Relaxed structures: Ti6CN5

In Ti6CN5, one N atom in 10 (site 1 of 3) was replaced by O or P. All runs used one cell of 24 atoms, in which the atoms and the lattice relaxed.

Ti6CN5 (P-1), relaxed in r2SCAN:
{"group": "P-1", "cell": {"a": 3.003, "b": 5.203, "c": 7.946, "alpha": 70.91, "beta": 79.12, "gamma": 90.0}, "sites": [["C", "1e", 0.5, 0.5, 0], ["N", "1a", 0, 0, 0], ["N", "2i", 0.1673, 0.4997, 0.6656], ["N", "2i", 0.332, 0.9976, 0.3362], ["Ti", "2i", 0.0826, 0.7476, 0.8345], ["Ti", "2i", 0.2504, 0.2515, 0.4995], ["Ti", "2i", 0.4168, 0.7472, 0.1659]]}

Ti6CN5 (P-1), relaxed in PBEsol:
{"group": "P-1", "cell": {"a": 2.983, "b": 5.166, "c": 7.892, "alpha": 70.9, "beta": 79.12, "gamma": 90.0}, "sites": [["C", "1e", 0.5, 0.5, 0], ["N", "1a", 0, 0, 0], ["N", "2i", 0.1671, 0.4997, 0.6659], ["N", "2i", 0.3322, 0.9979, 0.3359], ["Ti", "2i", 0.083, 0.7487, 0.8338], ["Ti", "2i", 0.2504, 0.2515, 0.4995], ["Ti", "2i", 0.4167, 0.748, 0.1662]]}

O substituting for N (site 1 of 3) in Ti6CN5 (P-1), 1 in 10, relaxed in r2SCAN:
24
Lattice="0.0009 -6.0152 -0.0001 1.7321 3.0073 -4.9101 6.0748 -1.5046 4.9139" pbc="T T T"
Ti 2.293 -3.007 -2.913
Ti 2.307 -0.002 -2.859
C 0.871 -4.507 -2.452
C 0.874 -1.509 -2.454
N 5.745 -3.006 -1.634
N 5.789 -0.004 -1.628
Ti 4.37 -1.438 -1.247
Ti 4.368 1.435 -1.248
O 2.907 -3.009 -0.803
N 2.895 0 -0.81
Ti 1.41 -4.569 -0.409
Ti 1.41 -1.445 -0.409
N 7.796 -4.509 0.003
N 0.013 -3.011 -0.003
Ti 6.363 -3.013 0.427
Ti 6.362 0.003 0.416
N 4.899 -4.505 0.811
N 4.901 -1.511 0.808
Ti 3.468 0.002 1.225
Ti 3.48 -3.009 1.309
N 2.044 -4.512 1.636
N 2.043 -1.503 1.636
Ti 5.509 -4.506 2.867
Ti 5.501 -1.51 2.862

O substituting for N (site 1 of 3) in Ti6CN5 (P-1), 1 in 10, relaxed in PBEsol:
24
Lattice="0.0007 -5.9744 -0.0005 1.72 2.9865 -4.8753 6.0324 -1.4939 4.8793" pbc="T T T"
Ti 2.284 -2.987 -2.892
Ti 2.297 -0.001 -2.84
C 0.864 -4.477 -2.436
C 0.868 -1.498 -2.436
N 5.707 -2.986 -1.623
Ti 4.338 -1.431 -1.237
Ti 4.337 1.429 -1.238
O 2.885 -2.988 -0.799
N 2.873 0 -0.806
Ti 1.402 -4.534 -0.402
Ti 1.401 -1.439 -0.402
N 7.742 -4.479 0.002
N 0.013 -2.99 -0.003
Ti 6.318 -2.992 0.419
Ti 6.317 0.003 0.41
N 4.867 -4.474 0.806
N 4.87 -1.5 0.803
Ti 3.443 0.001 1.215
Ti 3.455 -2.989 1.295
N 2.028 -4.481 1.625
N 2.027 -1.493 1.625
Ti 5.465 -4.476 2.848
Ti 5.457 -1.499 2.844
N 4.029 -2.991 3.258

P substituting for N (site 1 of 3) in Ti6CN5 (P-1), 1 in 10, relaxed in r2SCAN:
24
Lattice="0.0007 -6.107 0.0026 1.7626 3.0554 -4.9873 6.1667 -1.5295 4.9853" pbc="T T T"
Ti 2.296 -3.048 -3.033
Ti 2.339 -0.001 -2.905
Ti 4.504 -1.427 -1.274
Ti 4.507 1.427 -1.271
P 2.936 -3.054 -0.827
N 2.944 0.001 -0.825
Ti 1.366 -4.681 -0.404
Ti 1.364 -1.425 -0.412
N 7.848 -4.574 -0.022
N 7.905 -1.534 0.008
Ti 6.454 -3.048 0.437
Ti 6.457 -0.007 0.437
N 4.996 -4.597 0.846
N 4.996 -1.513 0.836
Ti 3.52 -6.104 1.243
Ti 3.567 -3.061 1.384
N 2.081 -4.583 1.667
N 2.081 -1.526 1.666
C 7.042 -3.045 2.478
C 7.045 -0.01 2.485
Ti 5.597 -4.586 2.903
Ti 5.591 -1.525 2.886
N 4.113 -6.105 3.31
N 4.179 -3.061 3.352

P substituting for N (site 1 of 3) in Ti6CN5 (P-1), 1 in 10, relaxed in PBEsol:
24
Lattice="0.001 -6.0632 0.0032 1.7498 3.0339 -4.9519 6.1208 -1.5194 4.9491" pbc="T T T"
Ti 2.283 -3.026 -3.018
Ti 2.33 -0.002 -2.884
Ti 4.477 -1.415 -1.265
Ti 4.479 1.414 -1.262
P 2.914 -3.032 -0.822
N 2.92 0.001 -0.821
Ti 1.352 -4.648 -0.393
Ti 1.351 -1.414 -0.401
N 7.784 -4.542 -0.025
N 7.852 -1.523 0.007
Ti 6.404 -3.027 0.427
Ti 6.409 -0.008 0.427
N 4.958 -4.562 0.838
N 4.957 -1.505 0.828
Ti 3.494 -6.06 1.233
Ti 3.544 -3.037 1.378
N 2.063 -4.55 1.655
N 2.062 -1.515 1.653
C 6.992 -3.026 2.462
C 6.995 -0.009 2.468
Ti 5.55 -4.553 2.884
Ti 5.544 -1.515 2.869
N 4.081 -6.062 3.288
N 4.156 -3.04 3.329
